Trigonal Zr4Sb2AsP from first principles

The starting structure is a calculated one from the Open Quantum Materials Database.

How was it computed?
PBEsol: plane-wave DFT (our DFT code), gave the structure
PET-MAD-S 1.6: machine-learned potential, relaxed for itself

Computing times, on virtual CPUs of a shared AMD EPYC server
Method | k-points | One run
PBEsol (our DFT code) | 11×11×3 | 34 s on 1 CPU
r2SCAN (VASP) | 11×11×3 | not given
HSE06 (our DFT code) | 10×10×3 | 35 s on 8 CPUs
HSEsol (our DFT code) | 10×10×3 | 35 s on 8 CPUs
PET-MAD-S 1.6 | n/a | under 1 s on 1 CPU
One run is the wall time to compute the 8-atom cell from scratch, at fixed geometry with those k-points, plus any analysis of its bands, orbitals and charges, which differs between methods.

The formation energy's elemental references include orthorhombic P. The density of states is a broadened average over interpolated bands, and can be 20% or more from the value at the Fermi level itself.

Where are the atoms?
{"space_group": "P-3m1 (No. 164)", "abc_angstrom": [3.833, 3.833, 13.29], "angles": [90, 90, 120], "sites": [["P", "1b", 0, 0, 0.5], ["As", "1a", 0, 0, 0], ["Zr", "2d", 0.6667, 0.3333, 0.1094], ["Zr", "2d", 0.6667, 0.3333, 0.3993], ["Sb", "2d", 0.3333, 0.6667, 0.2534]]}

What does the calculation predict?
Formation energy (eV/atom): PBEsol gives −1.140, PET-MAD-S 1.6 gives −1.214
Volume per atom (Å³): PBEsol gives 21.13, PET-MAD-S 1.6 gives 21.90
Bulk modulus (GPa): PBEsol gives 121, PET-MAD-S 1.6 gives 108
Density of states at E_F (states/eV per atom): PBEsol gives 0.25
Shear modulus (GPa): PBEsol gives 68, PET-MAD-S 1.6 gives 58
Debye temperature from elasticity (K): PBEsol gives 372, PET-MAD-S 1.6 gives 345
Highest phonon at Γ (cm⁻¹): PBEsol gives 380, PET-MAD-S 1.6 gives 374

It has no band gap in PBEsol, and the states at the Fermi level are mainly Zr d. It has none in HSE06 or HSEsol either.

What is known of its stability?
At 0 K, PBEsol finds no imaginary vibration at the zone centre.